Crystal record: Ti3NbGeSi7 (P1)

Ti3NbGeSi7 was built from Ti4GeSi7 (C2; itself made from TiSi2 by substitution) by replacing 25% of the Ti by Nb in an ordered pattern.

Method
r2SCAN: meta-GGA DFT (VASP), gave the structure
PBEsol: plane-wave DFT (VASP), relaxed for itself
PET-OMAD-S: machine-learned potential, relaxed for itself

Computing times, on virtual CPUs of a shared Intel Xeon server
Method | k-points | One run
r2SCAN (VASP) | 5×5×7 | 3 min on 8 CPUs
PBEsol (VASP) | 5×5×7 | 3.7 min on 4 CPUs
LAK (VASP) | 5×5×7 | 6.4 min on 4 CPUs
PET-OMAD-S | n/a | under 1 s on 1 CPU
One run is the wall time to compute the 12-atom cell from scratch, at fixed geometry with those k-points, plus any analysis of its bands, orbitals and charges, which differs between methods.

The density of states is a broadened average over interpolated bands, and can be 20% or more from the value at the Fermi level itself.

Properties
Method | Formation energy (eV/atom) | Volume per atom (Å³) | Bulk modulus (GPa) | Density of states within 0.4 eV of E_F (states/eV per atom)
r2SCAN | −0.501 | 14.35 | n/a | 0.27
PBEsol | −0.644 | 14.14 | n/a | 0.29
PET-OMAD-S | −0.646 | 14.15 | 141 | n/a

It has no band gap in r2SCAN, and the states at the Fermi level are mainly Ti d.

Stability
At 0 K, PET-OMAD-S finds no imaginary vibration in a supercell of 24 atoms. Its r2SCAN energy of mixing from Ti4GeSi7 and Nb4GeSi7 in the C2 structure is −11 meV/atom.

Structure
Triclinic, P1 (No. 1), with a = 4.825 Å, b = 5.971 Å, c = 5.978 Å, α = 88.1°, β = 90.0°, γ = 90.0°
Si (0.252, 0.839, 0.660), (0.243, 0.159, 0.335), (0.504, 0.665, 0.338), (0.749, 0.338, 0.163), (0.755, 0.668, 0.838), (0.995, 0.841, 0.161), (0.997, 0.153, 0.844)
Nb (0.248, 0.501, 0.002)
Ti (0.002, 0.502, 0.498), (0.752, 0.998, 0.500), (0.498, 0.999, 0.001)
Ge (0.504, 0.337, 0.658)